Crystal record: ScYPtGa (Amm2)

This crystal was derived from CaYPtGa (Amm2) by replacing Ca by Sc.

How was it computed?
We optimised the atoms and lattice with plane-wave r2SCAN, keeping the symmetry. For comparison we relaxed it with the hybrid HSE06.

Computing times, on virtual CPUs of a shared AMD EPYC server
Method | k-points | One run
r2SCAN | 9×10×10 | 62 s on 1 CPU
r2SCAN+SOC | 9×10×10 | 2.2 min on 1 CPU
HSE06 | 7×8×8 | 49 s on 4 CPUs
One run is the wall time to compute the 4-atom cell from scratch, at fixed geometry with those k-points, plus any analysis of its bands, orbitals and charges, which differs between methods.

The plasma energy is the unscreened one, from the bands' slopes on the Fermi surface, which was sampled on a fine grid of its own, and not on the k-mesh. It is not the plasmon's energy, which is shifted by transitions between bands. Among metals that have been measured, Drude fits to optical data mostly come within 10% of such values for simple and noble metals. They are up to about 40% lower for transition metals and their compounds, and lower still for strongly correlated ones. The mean over directions is a root mean square. Spin-orbit coupling can matter with Pt: in tests on metals with 5d elements, it lowered the plasma energy by 5% typically and 17% at most. The resistivity is only the part that phonons cause in a perfect, ordered crystal, by the Boltzmann equation with harmonic phonons and no thermal expansion. In tests, half of 74 compounds measured 1.1 to 2 times r2SCAN's value, or 1.2 to 2.1 times PBEsol's, in part from their defects. A quarter measured more, carbides often several times as much, and a few about a third less than was computed. Spin-orbit coupling is left out, and can matter with Pt: in tests with Ta, W, Re, Ir and Pt, leaving it out put the resistivity 4 to 36% low. With a mean free path under about 3 nm a real metal's resistivity begins to saturate. That is left out, and may be why PBEsol puts titanium's and vanadium's about 25% high. Vanadium's is 60% high in r2SCAN, which makes its coupling too strong. The mean over directions is the inverse of the mean conductivity, and is near a polycrystal's value. HSE06 tends to make a metal's bands too wide and its moments too large, so a GGA is often nearer to measurement.

Where are the atoms?
The crystal is orthorhombic (Amm2). Its primitive cell in extended XYZ format, in Å:
4
Lattice="4.3271 0 0 0 1.8083 5.3818 0 -1.8083 5.3818" pbc="T T T"
Sc 0 0 10.601
Ga 2.164 0 4.638
Y 2.164 0 7.576
Pt 0 0 3.008

What does the calculation predict?
Property | r2SCAN | HSE06
Formation energy (eV/atom) | −1.007 | −1.039
Volume per atom (Å³) | 21.06 | 21.13
Resistivity from phonons at 300 K (mean over directions), in μΩ cm | 79.5 | n/a
Drude plasma energy (mean over directions), in eV | 3.36 | n/a

It has no band gap in r2SCAN. It has none in HSE06 either.

What is known of its stability?
At 0 K, r2SCAN finds no imaginary vibration in a supercell of 192 atoms.